Relaxed structures: TaIr

In TaIr, every Ir atom was replaced by Co, Cu or Rh. Each began in the structure of TaIr, and the atoms and the lattice relaxed within its symmetry.

TaIr (Cmcm), relaxed in optB88-vdW (Quantum ESPRESSO):
{"group": "Cmcm", "cell": {"a": 2.939, "b": 10.14, "c": 4.449}, "sites": [["Ir", "4c", 0, 0.408, 0.75], ["Ta", "4c", 0, 0.15, 0.75]]}

TaIr (Cmcm), relaxed in BEEF-vdW (VASP):
{"group": "Cmcm", "cell": {"a": 2.952, "b": 10.164, "c": 4.453}, "sites": [["Ir", "4c", 0, 0.4089, 0.75], ["Ta", "4c", 0, 0.1508, 0.75]]}

TaIr (Cmcm), relaxed in r2SCAN+rVV10 (our DFT code):
{"group": "Cmcm", "cell": {"a": 2.939, "b": 10.065, "c": 4.394}, "sites": [["Ir", "4c", 0, 0.4084, 0.75], ["Ta", "4c", 0, 0.1491, 0.75]]}

TaIr (Cmcm), relaxed in LDA (SIESTA):
{"group": "Cmcm", "cell": {"a": 2.885, "b": 9.976, "c": 4.386}, "sites": [["Ir", "4c", 0, 0.4093, 0.75], ["Ta", "4c", 0, 0.1508, 0.75]]}

TaCo (Cmcm), relaxed in BEEF-vdW (VASP):
{"group": "Cmcm", "cell": {"a": 3.044, "b": 9.537, "c": 3.98}, "sites": [["Co", "4c", 0, 0.4113, 0.75], ["Ta", "4c", 0, 0.1421, 0.75]]}

TaCo (Cmcm), relaxed in r2SCAN+rVV10 (our DFT code):
{"group": "Cmcm", "cell": {"a": 3.003, "b": 9.458, "c": 3.931}, "sites": [["Co", "4c", 0, 0.411, 0.75], ["Ta", "4c", 0, 0.1416, 0.75]]}

TaCo (Cmcm), relaxed in LDA (SIESTA):
{"group": "Cmcm", "cell": {"a": 2.993, "b": 9.332, "c": 3.883}, "sites": [["Co", "4c", 0, 0.411, 0.75], ["Ta", "4c", 0, 0.1419, 0.75]]}

TaCu (Cmcm), relaxed in optB88-vdW (Quantum ESPRESSO):
{"group": "Cmcm", "cell": {"a": 2.677, "b": 10.582, "c": 4.224}, "sites": [["Cu", "4c", 0, 0.4373, 0.75], ["Ta", "4c", 0, 0.1707, 0.75]]}

TaCu (Cmcm), relaxed in BEEF-vdW (VASP):
{"group": "Cmcm", "cell": {"a": 2.702, "b": 10.676, "c": 4.257}, "sites": [["Cu", "4c", 0, 0.4376, 0.75], ["Ta", "4c", 0, 0.1721, 0.75]]}

TaCu (Cmcm), relaxed in r2SCAN+rVV10 (our DFT code):
{"group": "Cmcm", "cell": {"a": 2.664, "b": 10.484, "c": 4.193}, "sites": [["Cu", "4c", 0, 0.4372, 0.75], ["Ta", "4c", 0, 0.1698, 0.75]]}

TaCu (Cmcm), relaxed in LDA (SIESTA):
{"group": "Cmcm", "cell": {"a": 2.624, "b": 10.325, "c": 4.161}, "sites": [["Cu", "4c", 0, 0.4368, 0.75], ["Ta", "4c", 0, 0.1693, 0.75]]}

TaRh (Cmcm), relaxed in BEEF-vdW (VASP):
{"group": "Cmcm", "cell": {"a": 2.894, "b": 10.062, "c": 4.511}, "sites": [["Rh", "4c", 0, 0.4101, 0.75], ["Ta", "4c", 0, 0.1515, 0.75]]}

TaRh (Cmcm), relaxed in r2SCAN+rVV10 (our DFT code):
{"group": "Cmcm", "cell": {"a": 2.883, "b": 9.947, "c": 4.431}, "sites": [["Rh", "4c", 0, 0.409, 0.75], ["Ta", "4c", 0, 0.1493, 0.75]]}

TaRh (Cmcm), relaxed in HSE06 (our DFT code):
{"group": "Cmcm", "cell": {"a": 2.929, "b": 9.988, "c": 4.366}, "sites": [["Rh", "4c", 0, 0.4083, 0.75], ["Ta", "4c", 0, 0.1479, 0.75]]}

TaRh (Cmcm), relaxed in LDA (SIESTA):
{"group": "Cmcm", "cell": {"a": 2.829, "b": 9.858, "c": 4.423}, "sites": [["Rh", "4c", 0, 0.41, 0.75], ["Ta", "4c", 0, 0.1507, 0.75]]}

TaCu (Cmcm), held on the lattice of TaIr, relaxed in r2SCAN (our DFT code):
{"group": "Cmcm", "cell": {"a": 2.954, "b": 10.095, "c": 4.399}, "sites": [["Cu", "4c", 0, 0.4328, 0.75], ["Ta", "4c", 0, 0.1657, 0.75]]}

TaCu (Cmcm), held on the lattice of TaIr, relaxed in PBEsol (our DFT code):
{"group": "Cmcm", "cell": {"a": 2.912, "b": 10.05, "c": 4.406}, "sites": [["Cu", "4c", 0, 0.4323, 0.75], ["Ta", "4c", 0, 0.1646, 0.75]]}

TaCu (Cmcm), held on the lattice of TaIr, relaxed in BEEF-vdW (VASP):
{"group": "Cmcm", "cell": {"a": 2.952, "b": 10.164, "c": 4.453}, "sites": [["Cu", "4c", 0, 0.4335, 0.75], ["Ta", "4c", 0, 0.168, 0.75]]}

TaCu (Cmcm), held on the lattice of TaIr, relaxed in r2SCAN+rVV10 (our DFT code):
{"group": "Cmcm", "cell": {"a": 2.94, "b": 10.065, "c": 4.393}, "sites": [["Cu", "4c", 0, 0.4324, 0.75], ["Ta", "4c", 0, 0.165, 0.75]]}

TaCu (Cmcm), held on the lattice of TaIr, relaxed in HSE06 (our DFT code):
{"group": "Cmcm", "cell": {"a": 3.0, "b": 10.077, "c": 4.335}, "sites": [["Cu", "4c", 0, 0.4351, 0.75], ["Ta", "4c", 0, 0.1714, 0.75]]}

TaCu (Cmcm), held on the lattice of TaIr, relaxed in LDA (SIESTA):
{"group": "Cmcm", "cell": {"a": 2.885, "b": 9.975, "c": 4.386}, "sites": [["Cu", "4c", 0, 0.4318, 0.75], ["Ta", "4c", 0, 0.1641, 0.75]]}
